Relaxed structures: CrPS4

Biaxial strain was applied to CrPS4 in the (001) plane. Positive strain is tensile. Indices refer to the conventional cell of the ordered crystal (C2/m). The atoms and the rest of the lattice relaxed, so that the only stress is the imposed one.

CrPS4 (C2/m), -0.75% biaxial strain in the (001) plane, spin-polarized, relaxed in rev-vdW-DF2 (VASP):
{"group": "C2/m", "cell": {"a": 10.808, "b": 7.167, "c": 6.111, "beta": 91.89}, "sites": [["Cr", "4g", 0, 0.2532, 0], ["P", "4i", 0.2038, 0.5, 0.8353], ["S", "4i", 0.1029, 0, 0.1961], ["S", "4i", 0.1291, 0.5, 0.1488], ["S", "8j", 0.1337, 0.2622, 0.6993]]}

CrPS4 (C2/m), -0.75% biaxial strain in the (001) plane, spin-polarized, relaxed in LDA (CP2K):
{"group": "C2/m", "cell": {"a": 10.636, "b": 7.024, "c": 5.967, "beta": 91.74}, "sites": [["Cr", "4g", 0, 0.2532, 0], ["P", "4i", 0.2043, 0.5, 0.8348], ["S", "4i", 0.1012, 0, 0.1973], ["S", "4i", 0.1287, 0.5, 0.1521], ["S", "8j", 0.134, 0.2594, 0.6971]]}

CrPS4 (C2/m), -1.5% biaxial strain in the (001) plane, spin-polarized, relaxed in rev-vdW-DF2 (VASP):
{"group": "C2/m", "cell": {"a": 10.726, "b": 7.113, "c": 6.153, "beta": 91.6}, "sites": [["Cr", "4g", 0, 0.2527, 0], ["P", "4i", 0.2038, 0.5, 0.8337], ["S", "4i", 0.1019, 0, 0.1976], ["S", "4i", 0.13, 0.5, 0.1466], ["S", "8j", 0.1332, 0.2611, 0.6985]]}

CrPS4 (C2/m), -1.5% biaxial strain in the (001) plane, spin-polarized, relaxed in LDA (CP2K):
{"group": "C2/m", "cell": {"a": 10.556, "b": 6.971, "c": 6.01, "beta": 91.44}, "sites": [["Cr", "4g", 0, 0.2528, 0], ["P", "4i", 0.2042, 0.5, 0.8332], ["S", "4i", 0.1002, 0, 0.1987], ["S", "4i", 0.1297, 0.5, 0.1499], ["S", "8j", 0.1336, 0.2583, 0.6962]]}

CrPS4 (C2/m), -2.25% biaxial strain in the (001) plane, spin-polarized, relaxed in rev-vdW-DF2 (VASP):
{"group": "C2/m", "cell": {"a": 10.644, "b": 7.058, "c": 6.194, "beta": 91.15}, "sites": [["Cr", "4g", 0, 0.2522, 0], ["P", "4i", 0.2038, 0.5, 0.8316], ["S", "4i", 0.1008, 0, 0.199], ["S", "4i", 0.131, 0.5, 0.1441], ["S", "8j", 0.1329, 0.2599, 0.6973]]}

CrPS4 (C2/m), -2.25% biaxial strain in the (001) plane, spin-polarized, relaxed in LDA (CP2K):
{"group": "C2/m", "cell": {"a": 10.475, "b": 6.918, "c": 6.055, "beta": 91.08}, "sites": [["Cr", "4g", 0, 0.2525, 0], ["P", "4i", 0.2042, 0.5, 0.8316], ["S", "4i", 0.0992, 0, 0.1999], ["S", "4i", 0.1307, 0.5, 0.1474], ["S", "8j", 0.1332, 0.2571, 0.6953]]}

CrPS4 (C2/m), -2.25% biaxial strain in the (001) plane, other dimensions held, spin-polarized, relaxed in rev-vdW-DF2 (VASP):
{"group": "C2/m", "cell": {"a": 10.644, "b": 7.058, "c": 6.071, "beta": 92.12}, "sites": [["Cr", "4g", 0, 0.2525, 0], ["P", "4i", 0.2031, 0.5, 0.8317], ["S", "4i", 0.1021, 0, 0.2016], ["S", "4i", 0.1316, 0.5, 0.1493], ["S", "8j", 0.1317, 0.2598, 0.6942]]}

CrPS4 (C2/m), -2.25% biaxial strain in the (001) plane, other dimensions held, spin-polarized, relaxed in LDA (CP2K):
{"group": "C2/m", "cell": {"a": 10.475, "b": 6.918, "c": 5.926, "beta": 91.95}, "sites": [["Cr", "4g", 0, 0.2527, 0], ["P", "4i", 0.2035, 0.5, 0.8312], ["S", "4i", 0.1005, 0, 0.2029], ["S", "4i", 0.1313, 0.5, 0.1529], ["S", "8j", 0.1321, 0.257, 0.6915]]}
